Relaxed structures: WMoSSe3

In WMoSSe3, one Mo atom in 6 was replaced by Nb or Bi. All runs used one cell of 36 atoms, in which the atoms and the lattice relaxed.

Nb substituting for Mo in WMoSSe3 (P-6m2), 1 in 6, spin-polarized, relaxed in r2SCAN+rVV10:
{"group": "P31m", "cell": {"a": 5.683, "c": 25.806}, "sites": [["Mo", "1a", 0, 0, 0.2541], ["Mo", "2b", "1/3", "2/3", 0.2541], ["Mo", "2b", "1/3", "2/3", 0.7464], ["Nb", "1a", 0, 0, 0.7463], ["S", "1a", 0, 0, 0.4414], ["S", "1a", 0, 0, 0.5597], ["S", "2b", "1/3", "2/3", 0.4414], ["S", "2b", "1/3", "2/3", 0.5597], ["Se", "1a", 0, 0, 0.0639], ["Se", "1a", 0, 0, 0.9343], ["Se", "2b", "1/3", "2/3", 0.0639], ["Se", "2b", "1/3", "2/3", 0.9343], ["Se", "3c", 0, 0.3333, 0.1895], ["Se", "3c", 0, 0.3333, 0.3186], ["Se", "3c", 0, 0.3391, 0.8114], ["Se", "3c", 0, 0.3393, 0.6811], ["W", "3c", 0, 0.3333, 0.9991], ["W", "3c", 0, 0.3333, 0.5005]]}

Nb substituting for Mo in WMoSSe3 (P-6m2), 1 in 6, spin-polarized, relaxed in rVV10:
{"group": "P31m", "cell": {"a": 5.766, "c": 25.895}, "sites": [["Mo", "1a", 0, 0, 0.2544], ["Mo", "2b", "1/3", "2/3", 0.2544], ["Mo", "2b", "1/3", "2/3", 0.7461], ["Nb", "1a", 0, 0, 0.746], ["S", "1a", 0, 0, 0.4405], ["S", "1a", 0, 0, 0.56], ["S", "2b", "1/3", "2/3", 0.4405], ["S", "2b", "1/3", "2/3", 0.56], ["Se", "1a", 0, 0, 0.0652], ["Se", "1a", 0, 0, 0.9336], ["Se", "2b", "1/3", "2/3", 0.0652], ["Se", "2b", "1/3", "2/3", 0.9336], ["Se", "3c", 0, 0.3333, 0.1889], ["Se", "3c", 0, "1/3", 0.3199], ["Se", "3c", 0, 0.3388, 0.8121], ["Se", "3c", 0, 0.339, 0.6798], ["W", "3c", 0, 0.3333, 0.9994], ["W", "3c", 0, 0.3333, 0.5003]]}

Bi substituting for Mo in WMoSSe3 (P-6m2), 1 in 6, relaxed in r2SCAN+rVV10:
{"group": "P31m", "cell": {"a": 5.751, "c": 25.947}, "sites": [["Bi", "1a", 0, 0, 0.7457], ["Mo", "1a", 0, 0, 0.2542], ["Mo", "2b", "1/3", "2/3", 0.2542], ["Mo", "2b", "1/3", "2/3", 0.7459], ["S", "1a", 0, 0, 0.4398], ["S", "1a", 0, 0, 0.5569], ["S", "2b", "1/3", "2/3", 0.4398], ["S", "2b", "1/3", "2/3", 0.5565], ["Se", "1a", 0, 0, 0.0657], ["Se", "1a", 0, 0, 0.9375], ["Se", "2b", "1/3", "2/3", 0.0657], ["Se", "2b", "1/3", "2/3", 0.938], ["Se", "3c", 0, "1/3", 0.3179], ["Se", "3c", 0, 0.3333, 0.1905], ["Se", "3c", 0, 0.3786, 0.8138], ["Se", "3c", 0, 0.3793, 0.678], ["W", "3c", 0, 0.333, 0.0017], ["W", "3c", 0, 0.3332, 0.4982]]}

Bi substituting for Mo in WMoSSe3 (P-6m2), 1 in 6, relaxed in rVV10:
{"group": "P31m", "cell": {"a": 5.842, "c": 25.972}, "sites": [["Bi", "1a", 0, 0, 0.7454], ["Mo", "1a", 0, 0, 0.2543], ["Mo", "2b", "1/3", "2/3", 0.2543], ["Mo", "2b", "1/3", "2/3", 0.7458], ["S", "1a", 0, 0, 0.4391], ["S", "1a", 0, 0, 0.5575], ["S", "2b", "1/3", "2/3", 0.439], ["S", "2b", "1/3", "2/3", 0.557], ["Se", "1a", 0, 0, 0.0669], ["Se", "1a", 0, 0, 0.9364], ["Se", "2b", "1/3", "2/3", 0.0669], ["Se", "2b", "1/3", "2/3", 0.937], ["Se", "3c", 0, 0.3333, 0.3191], ["Se", "3c", 0, 0.3333, 0.1896], ["Se", "3c", 0, 0.3801, 0.8149], ["Se", "3c", 0, 0.3811, 0.6765], ["W", "3c", 0, 0.333, 0.0018], ["W", "3c", 0, 0.3332, 0.4981]]}
